Relaxed structures: TaNbO5

Films of TaNbO5 with (010) faces were cut to different thicknesses. Each has the bulk's composition, and bare surfaces. Indices refer to the conventional cell of the ordered crystal (Cm). The in-plane lattice was held at the bulk's, and all atoms relaxed.

TaNbO5 (Cm), relaxed in PBE (Quantum ESPRESSO):
{"group": "Cm", "cell": {"a": 13.048, "b": 3.86, "c": 3.952, "beta": 90.51}, "sites": [["Nb", "2a", 0.1446, 0, 0.0535], ["O", "2a", 0.0003, 0, 0.9986], ["O", "2a", 0.1486, 0, 0.5072], ["O", "2a", 0.1855, 0.5, 0.0007], ["O", "2a", 0.3158, 0, 0.9955], ["O", "2a", 0.3526, 0.5, 0.4875], ["Ta", "2a", 0.3525, 0.5, 0.957]]}

The (010) surface of TaNbO5 (Cm), 3.9 Å film, relaxed in PBE (Quantum ESPRESSO):
14
Lattice="3.9521 0.0006 0 -0.1175 13.0474 0 0 0 14.9293" pbc="T T F"
O 1.96 4.599 6.347
O 1.91 8.446 6.347
O 0.073 2.555 6.404
O 3.757 10.486 6.386
Nb 3.746 4.611 6.837
Ta 0.044 8.451 6.81
O -0.045 6.52 6.94
O -0.103 13.044 7.989
Ta 0.102 1.927 8.119
Nb 3.687 11.135 8.092
O 3.815 3.962 8.543
O 0.014 9.078 8.525
O 1.969 1.922 8.582
O 1.902 11.122 8.582

The (010) surface of TaNbO5 (Cm), 5.8 Å film, relaxed in PBE (Quantum ESPRESSO):
21
Lattice="3.9521 0.0006 0 -0.1175 13.0474 0 0 0 16.8587" pbc="T T F"
O -0.041 6.512 5.844
O 1.838 4.641 6.111
O 2.024 8.385 6.206
Nb 3.571 4.747 6.568
Ta 0.205 8.288 6.584
O -0.017 2.852 6.749
O -0.055 10.206 6.783
O 0.029 0.019 8.429
Ta 0.097 1.913 8.429
O 1.996 1.958 8.429
O 3.523 5.151 8.429
O 0.219 7.846 8.429
O 1.879 11.154 8.429
Nb 3.696 11.176 8.429
O -0.017 2.852 10.11
O -0.055 10.206 10.076
Nb 3.571 4.747 10.291
Ta 0.205 8.288 10.274
O 1.838 4.641 10.748
O 2.024 8.385 10.653
O -0.041 6.512 11.015

The (010) surface of TaNbO5 (Cm), 7.7 Å film, relaxed in PBE (Quantum ESPRESSO):
28
Lattice="3.9521 0.0006 0 -0.1175 13.0474 0 0 0 18.788" pbc="T T F"
O 1.934 4.607 6.235
O 1.936 8.451 6.277
O 0.036 2.65 6.431
O -0.037 6.513 6.515
O 3.82 10.421 6.48
Nb 3.703 4.601 6.688
Ta 0.079 8.436 6.701
O 0.002 0.012 8.009
Ta 0.13 1.92 8.178
Nb 3.656 11.182 8.183
O 2.009 1.964 8.347
O 1.845 11.093 8.385
O 3.848 4.21 8.515
O -0.016 8.752 8.526
O 0.043 2.228 10.262
O 3.789 10.734 10.273
O 1.904 4.57 10.403
O 1.95 8.487 10.441
Nb 3.715 4.658 10.605
Ta 0.072 8.444 10.61
O -0.056 6.535 10.779
Ta 0.138 1.912 12.087
Nb 3.644 11.125 12.1
O 3.879 3.898 12.308
O -0.096 13.036 12.273
O -0.023 9.174 12.357
O 1.995 1.928 12.511
O 1.876 11.13 12.553

The (010) surface of TaNbO5 (Cm), 9.6 Å film, relaxed in PBE (Quantum ESPRESSO):
35
Lattice="3.9521 0.0006 0 -0.1175 13.0474 0 0 0 20.7174" pbc="T T F"
O 1.944 4.547 6.016
O 1.941 8.505 6.061
O -0.033 6.512 6.333
Nb 3.703 4.562 6.517
Ta 0.085 8.457 6.523
O 0.009 2.601 6.551
O -0.089 10.463 6.608
O 0.005 0.026 8.325
Ta 0.072 1.949 8.367
O 3.776 4.361 8.38
O 0.038 8.576 8.374
Nb 3.716 11.173 8.36
O 1.964 2.019 8.459
O 1.902 11.05 8.493
O 3.902 2.534 10.359
O 1.798 4.614 10.359
Nb 3.583 4.662 10.359
O 3.878 6.513 10.359
Ta 0.184 8.431 10.359
O 2.023 8.437 10.359
O -0.045 10.494 10.359
O 1.902 11.05 12.224
O 1.964 2.019 12.259
O 3.776 4.361 12.337
O 0.038 8.576 12.344
O 0.005 0.026 12.393
Ta 0.072 1.949 12.351
Nb 3.716 11.173 12.357
O -0.089 10.463 14.109
O 0.009 2.601 14.166
Nb 3.703 4.562 14.2
Ta 0.085 8.457 14.194
O -0.033 6.512 14.384
O 1.944 4.547 14.701
O 1.941 8.505 14.656
